Relaxed structures: Mg2IrSi2

Films of Mg2IrSi2 with (100) faces were cut to different thicknesses. Each has the bulk's composition, and bare surfaces. Indices refer to the conventional cell of the ordered crystal (P4/mbm). The in-plane lattice was held at the bulk's, and all atoms relaxed.

Mg2IrSi2 (P4/mbm), relaxed in r2SCAN+SOC:
{"group": "P4/mbm", "cell": {"a": 6.213, "c": 4.167}, "sites": [["Ir", "2b", 0, 0, 0.5], ["Mg", "4g", 0.178, 0.678, 0], ["Si", "4h", 0.1335, 0.3665, 0.5]]}

The (100) surface of Mg2IrSi2 (P4/mbm), 6.2 Å film, relaxed in r2SCAN:
10
Lattice="6.2164 0 0 0 4.1619 0 0 0 18.3046" pbc="T T F"
Mg 2.564 0 6.694
Si 4.696 2.081 6.694
Si 0.575 2.081 7.772
Ir 2.88 2.081 8.248
Mg 4.826 0 8.647
Mg 1.718 0 9.658
Ir 5.988 2.081 10.056
Si 3.683 2.081 10.533
Mg 5.672 0 11.611
Si 1.587 2.081 11.611

The (100) surface of Mg2IrSi2 (P4/mbm), 6.2 Å film, relaxed in PBEsol:
10
Lattice="6.2011 0 0 0 4.1581 0 0 0 18.3046" pbc="T T F"
Mg 2.491 0 6.703
Si 4.694 2.079 6.685
Si 0.591 2.079 7.775
Ir 2.897 2.079 8.252
Mg 4.83 0 8.629
Mg 1.73 0 9.675
Ir 5.998 2.079 10.052
Si 3.691 2.079 10.529
Mg 5.592 0 11.601
Si 1.593 2.079 11.619

The (100) surface of Mg2IrSi2 (P4/mbm), 6.2 Å film, relaxed in r2SCAN+SOC:
10
Lattice="6.2131 0 0 0 4.1666 0 0 0 18.3046" pbc="T T F"
Mg 2.566 0 6.692
Si 4.691 2.083 6.691
Si 0.574 2.083 7.776
Ir 2.879 2.083 8.246
Mg 4.822 0 8.65
Mg 1.716 0 9.655
Ir 5.986 2.083 10.058
Si 3.681 2.083 10.529
Mg 5.673 0 11.613
Si 1.584 2.083 11.614

The (100) surface of Mg2IrSi2 (P4/mbm), 9.3 Å film, relaxed in r2SCAN:
15
Lattice="6.2164 0 0 0 4.1619 0 0 0 21.4062" pbc="T T F"
Mg 1.937 0 6.629
Si 5.056 2.081 6.689
Ir 3.011 2.081 7.798
Si 0.648 2.081 8.223
Mg 4.936 0 8.469
Mg 1.776 0 9.692
Si 3.944 2.081 9.907
Ir 0 2.081 10.703
Si 2.273 2.081 11.499
Mg 4.44 0 11.714
Mg 1.281 0 12.937
Si 5.568 2.081 13.183
Ir 3.205 2.081 13.608
Si 1.161 2.081 14.718
Mg 4.28 0 14.777

The (100) surface of Mg2IrSi2 (P4/mbm), 9.3 Å film, relaxed in PBEsol:
15
Lattice="6.2011 0 0 0 4.1581 0 0 0 21.4062" pbc="T T F"
Mg 1.849 0 6.635
Si 5.035 2.079 6.678
Ir 2.982 2.079 7.804
Si 0.622 2.079 8.252
Mg 4.889 0 8.446
Mg 1.772 0 9.697
Si 3.936 2.079 9.903
Ir 0 2.079 10.703
Si 2.265 2.079 11.503
Mg 4.429 0 11.709
Mg 1.312 0 12.96
Si 5.579 2.079 13.154
Ir 3.219 2.079 13.602
Si 1.166 2.079 14.728
Mg 4.352 0 14.772

The (100) surface of Mg2IrSi2 (P4/mbm), 9.3 Å film, relaxed in r2SCAN+SOC:
15
Lattice="6.2131 0 0 0 4.1666 0 0 0 21.4062" pbc="T T F"
Mg 1.943 0 6.63
Si 5.05 2.083 6.691
Ir 3.01 2.083 7.798
Si 0.649 2.083 8.228
Mg 4.929 0 8.467
Mg 1.775 0 9.691
Si 3.942 2.083 9.906
Ir 0 2.083 10.703
Si 2.271 2.083 11.5
Mg 4.438 0 11.715
Mg 1.284 0 12.939
Si 5.564 2.083 13.178
Ir 3.204 2.083 13.608
Si 1.163 2.083 14.716
Mg 4.27 0 14.776

The (100) surface of Mg2IrSi2 (P4/mbm), 12.4 Å film, relaxed in r2SCAN:
20
Lattice="6.2164 0 0 0 4.1619 0 0 0 24.5078" pbc="T T F"
Mg 1.901 0 6.627
Si 5.108 2.081 6.694
Ir 3.053 2.081 7.767
Si 0.685 2.081 8.232
Mg 4.956 0 8.456
Mg 1.792 0 9.666
Si 3.937 2.081 9.897
Ir 6.204 2.081 10.706
Si 2.281 2.081 11.53
Mg 4.275 0 11.722
Mg 1.167 0 12.786
Si 5.389 2.081 12.977
Ir 3.096 2.081 13.802
Si 0.828 2.081 14.611
Mg 4.9 0 14.842
Mg 1.847 0 16.052
Si 3.793 2.081 16.276
Ir 6.161 2.081 16.741
Si 1.999 2.081 17.814
Mg 5.009 0 17.881

The (100) surface of Mg2IrSi2 (P4/mbm), 12.4 Å film, relaxed in PBEsol:
20
Lattice="6.2011 0 0 0 4.1581 0 0 0 24.5078" pbc="T T F"
Mg 1.816 0 6.627
Si 5.115 2.079 6.67
Ir 3.043 2.079 7.771
Si 0.673 2.079 8.272
Mg 4.924 0 8.424
Mg 1.806 0 9.671
Si 3.946 2.079 9.894
Ir 0.007 2.079 10.709
Si 2.29 2.079 11.532
Mg 4.286 0 11.713
Mg 1.186 0 12.795
Si 5.39 2.079 12.976
Ir 3.108 2.079 13.799
Si 0.845 2.079 14.614
Mg 4.907 0 14.837
Mg 1.823 0 16.084
Si 3.773 2.079 16.236
Ir 6.144 2.079 16.737
Si 2.014 2.079 17.837
Mg 4.917 0 17.881

The (100) surface of Mg2IrSi2 (P4/mbm), 12.4 Å film, relaxed in r2SCAN+SOC:
20
Lattice="6.2131 0 0 0 4.1666 0 0 0 24.5078" pbc="T T F"
Mg 1.894 0 6.629
Si 5.108 2.083 6.695
Ir 3.052 2.083 7.764
Si 0.687 2.083 8.24
Mg 4.947 0 8.451
Mg 1.791 0 9.669
Si 3.934 2.083 9.895
Ir 6.201 2.083 10.704
Si 2.279 2.083 11.532
Mg 4.279 0 11.717
Mg 1.172 0 12.791
Si 5.386 2.083 12.976
Ir 3.094 2.083 13.804
Si 0.828 2.083 14.613
Mg 4.897 0 14.839
Mg 1.841 0 16.056
Si 3.794 2.083 16.268
Ir 6.158 2.083 16.744
Si 2.002 2.083 17.813
Mg 5.001 0 17.878

The (100) surface of Mg2IrSi2 (P4/mbm), 15.5 Å film, relaxed in r2SCAN:
25
Lattice="6.2164 0 0 0 4.1619 0 0 0 27.6095" pbc="T T F"
Mg 1.893 0 6.623
Si 5.078 2.081 6.692
Ir 3.027 2.081 7.768
Si 0.659 2.081 8.228
Mg 4.938 0 8.473
Mg 1.768 0 9.665
Si 3.91 2.081 9.897
Ir 6.175 2.081 10.695
Si 2.252 2.081 11.531
Mg 4.243 0 11.732
Mg 1.143 0 12.75
Si 5.394 2.081 12.973
Ir 3.108 2.081 13.805
Si 0.823 2.081 14.637
Mg 5.073 0 14.86
Mg 1.973 0 15.877
Si 3.964 2.081 16.079
Ir 0.041 2.081 16.915
Si 2.307 2.081 17.712
Mg 4.448 0 17.945
Mg 1.279 0 19.137
Si 5.557 2.081 19.381
Ir 3.19 2.081 19.841
Si 1.139 2.081 20.918
Mg 4.323 0 20.986

The (100) surface of Mg2IrSi2 (P4/mbm), 15.5 Å film, relaxed in PBEsol:
25
Lattice="6.2011 0 0 0 4.1581 0 0 0 27.6095" pbc="T T F"
Mg 1.811 0 6.623
Si 5.075 2.079 6.67
Ir 3.01 2.079 7.777
Si 0.641 2.079 8.27
Mg 4.898 0 8.444
Mg 1.773 0 9.67
Si 3.908 2.079 9.899
Ir 6.168 2.079 10.702
Si 2.251 2.079 11.537
Mg 4.242 0 11.727
Mg 1.145 0 12.755
Si 5.378 2.079 12.973
Ir 3.101 2.079 13.805
Si 0.823 2.079 14.636
Mg 5.056 0 14.855
Mg 1.959 0 15.883
Si 3.95 2.079 16.073
Ir 0.034 2.079 16.907
Si 2.293 2.079 17.711
Mg 4.428 0 17.939
Mg 1.303 0 19.166
Si 5.56 2.079 19.34
Ir 3.191 2.079 19.832
Si 1.126 2.079 20.94
Mg 4.39 0 20.986

The (100) surface of Mg2IrSi2 (P4/mbm), 15.5 Å film, relaxed in r2SCAN+SOC:
25
Lattice="6.2131 0 0 0 4.1666 0 0 0 27.6095" pbc="T T F"
Mg 1.89 0 6.62
Si 5.078 2.083 6.689
Ir 3.026 2.083 7.765
Si 0.661 2.083 8.234
Mg 4.929 0 8.463
Mg 1.769 0 9.664
Si 3.91 2.083 9.894
Ir 6.174 2.083 10.694
Si 2.253 2.083 11.531
Mg 4.252 0 11.724
Mg 1.152 0 12.756
Si 5.391 2.083 12.971
Ir 3.107 2.083 13.805
Si 0.822 2.083 14.638
Mg 5.061 0 14.853
Mg 1.961 0 15.886
Si 3.96 2.083 16.079
Ir 0.039 2.083 16.915
Si 2.303 2.083 17.716
Mg 4.444 0 17.945
Mg 1.284 0 19.146
Si 5.552 2.083 19.375
Ir 3.187 2.083 19.845
Si 1.135 2.083 20.92
Mg 4.323 0 20.99
